Relaxed structures: Rh4CoPtAl6

In Rh4CoPtAl6, every Co atom was replaced by Ni or Ir. Each began in the structure of Rh4CoPtAl6, and the atoms and the lattice relaxed within its symmetry.

Rh4CoPtAl6 (P4/mmm), spin-polarized, relaxed in PBEsol (VASP):
{"group": "P4/mmm", "cell": {"a": 2.923, "c": 18.327}, "sites": [["Al", "2g", 0, 0, 0.0746], ["Al", "2g", 0, 0, 0.2405], ["Al", "2g", 0, 0, 0.408], ["Co", "1c", 0.5, 0.5, 0], ["Pt", "1d", 0.5, 0.5, 0.5], ["Rh", "2h", 0.5, 0.5, 0.1575], ["Rh", "2h", 0.5, 0.5, 0.3237]]}
